Trigonal Ca2CdZnO2S2 from first principles

This crystal was derived from Ba2CdZnO2S2 (P3m1) by replacing Ba by Ca.

Method
We optimised the atoms and lattice with plane-wave r2SCAN+rVV10 in our DFT code, keeping the symmetry. We then ran the hybrid HSE06 (VASP) on the result. For comparison we relaxed it with rVV10 (our DFT code).

Computing times, on virtual CPUs of a shared Intel Xeon server
Method | k-points | One run
r2SCAN+rVV10 (our DFT code) | 8×8×2 | 44 s on 1 CPU
rVV10 (our DFT code) | 8×8×2 | 46 s on 1 CPU
GLLB-SC (GPAW) | 8×8×2 | not given
TASK (VASP) | 8×8×2 | not given
HSEsol (VASP) | 4×4×1 | not given
HSE06 (VASP) | 4×4×1 | not given
HSE06+BSE (VASP) | 7×7×2 | not given
One run is the wall time to compute the 8-atom cell from scratch, at fixed geometry with those k-points, plus any analysis of its bands, orbitals and charges, which differs between methods. The time of a method with +BSE in its name includes its semilocal bands and screening, but not the run whose gap it borrows.

The formation energy's elemental references include the S8 molecule.

Structure
The crystal is trigonal (P3m1). Its primitive cell in extended XYZ format, in Å:
8
Lattice="3.778 0 0 -1.889 3.2718 0 0 0 11.7438" pbc="T T T"
O 1.889 1.091 0.698
O 1.889 1.091 6.31
S 0 0 3.503
S 0 2.181 9.696
Zn 1.889 1.091 2.58
Cd 1.889 1.091 8.434
Ca 0 0 11.742
Ca 0 2.181 5.587

Properties
Band gap (eV): r2SCAN+rVV10 gives 2.44, HSE06 gives 3.15, rVV10 gives 1.74
Formation energy (eV/atom): r2SCAN+rVV10 gives −2.048, rVV10 gives −1.947
Volume per atom (Å³): r2SCAN+rVV10 gives 18.15, rVV10 gives 18.81
Bulk modulus (GPa): r2SCAN+rVV10 gives 78, rVV10 gives 71
Harmonic-mean electron mass (m_e): r2SCAN+rVV10 gives 0.328, rVV10 gives 0.270
Harmonic-mean hole mass (m_e): r2SCAN+rVV10 gives 0.62, rVV10 gives 0.58

In r2SCAN+rVV10 the gap is direct; the valence edge is mainly S p. TASK in the program VASP disagrees on the harmonic-mean electron mass, giving 0.428 m_e. Excitons were added by the Bethe-Salpeter equation (HSE06+BSE, in VASP), on r2SCAN bands moved rigidly to the gap of HSE06. The equation's k-mesh and limited bands can put its refractive index 5% off, or 10% near the absorption edge. HSE06's gap is often 1 to 3 eV too narrow in a wide-gap crystal, and about 1 eV in a thin film, which puts the excitons too low by as much, and an index up to 15% too high. In HSE06+BSE, the mean refractive index at 589 nm is 2.42.

Stability
At 0 K, rVV10 finds no imaginary vibration at the zone centre.